Crystal record: ScYO4 (Cm)

ScYO4 was derived from LuYO4 (Cm) by replacing Lu by Sc.

How was it computed?
Our DFT code relaxed the cell in r2SCAN, with our DFT code's soft PAW datasets, plane waves to 500 eV, Gaussian smearing of 0.02 eV. That geometry also served for the hybrid HSE06 (our DFT code).

Computing times, on virtual CPUs of a shared AMD EPYC server
Method | k-points | One run
r2SCAN (our DFT code) | 8×8×5 | 50 s on 1 CPU
revTPSS (VASP) | 8×8×5 | not given
OFR2 (VASP) | 8×8×5 | not given
HSE06 (our DFT code) | 5×5×3 | 34 s on 1 CPU
r2SCAN0 (our DFT code) | 5×5×3 | 45 s on 1 CPU
HSE06+BSE (VASP) | 8×8×4 | not given
One run is the wall time to compute the 6-atom cell from scratch, at fixed geometry with those k-points, plus any analysis of its bands, orbitals and charges, which differs between methods. The time of a method with +BSE in its name includes its semilocal bands and screening, but not the run whose gap it borrows.

For the thermal conductivity, force constants were fitted to randomly displaced supercells, with k-meshes of their own, for the phonons' Boltzmann equation with three-phonon, four-phonon and isotope scattering. The crystal is perfect, ordered and at its 0 K volume, and conduction and scattering by electrons are left out. With r2SCAN or PBEsol, half of about 90 measured crystals came within a fifth and nine in ten within a factor of 2, not counting the softest and most anharmonic, for which no value is given. A random alloy can conduct several times less than an ordered one, and tens of times less if its masses differ widely. A learned potential lacks long-range dipole forces, and is typically 10 to 25% from DFT.

Where are the atoms?
The crystal is monoclinic (Cm). Its primitive cell in POSCAR format:
ScYO4
1.0
3.3434 -1.7791 -0.0041
3.3434 1.7791 -0.0041
-0.62 0 5.9124
O Y Sc
4 1 1
Direct
0.9656 0.9656 0.6409
0.6758 0.6758 0.9314
0.414 0.414 0.2078
0.2233 0.2233 0.3077
0.6378 0.6378 0.544
0.9986 0.9986 0.9991

What does the calculation predict?
Property | Method and value
Band gap (eV) | r2SCAN gives 4.10, HSE06 gives 5.45
Formation energy (eV/atom) | r2SCAN gives −3.165
Volume per atom (Å³) | r2SCAN gives 11.72
Mean lattice thermal conductivity at 300 K (W/(m K)) | r2SCAN gives 12.1

In r2SCAN the gap is indirect; the valence edge is mainly O p; the conduction edge is mainly Sc d and Y d. Excitons were added by the Bethe-Salpeter equation (HSE06+BSE, in VASP), on PBEsol bands moved rigidly to the gap of HSE06. In tests, such excitons' binding energies lay up to 35% above those of published calculations. The ions are held still. In a polar crystal their screening weakens the real binding, at times severalfold if it is well under 1 eV. The equation's k-mesh and limited bands can put its refractive index 5% off, or 10% near the absorption edge. HSE06's gap is often 1 to 3 eV too narrow in a wide-gap crystal, and about 1 eV in a thin film, which puts the excitons too low by as much, and an index up to 15% too high. In HSE06+BSE, the lowest direct exciton's binding energy is 1.32 eV, the lowest bright exciton's energy is 4.14 eV and the mean refractive index at 589 nm is 2.14. The binding energy counts from the smallest direct gap, and that exciton is bright.

What is known of its stability?
At 0 K, r2SCAN finds no imaginary vibration at the zone centre.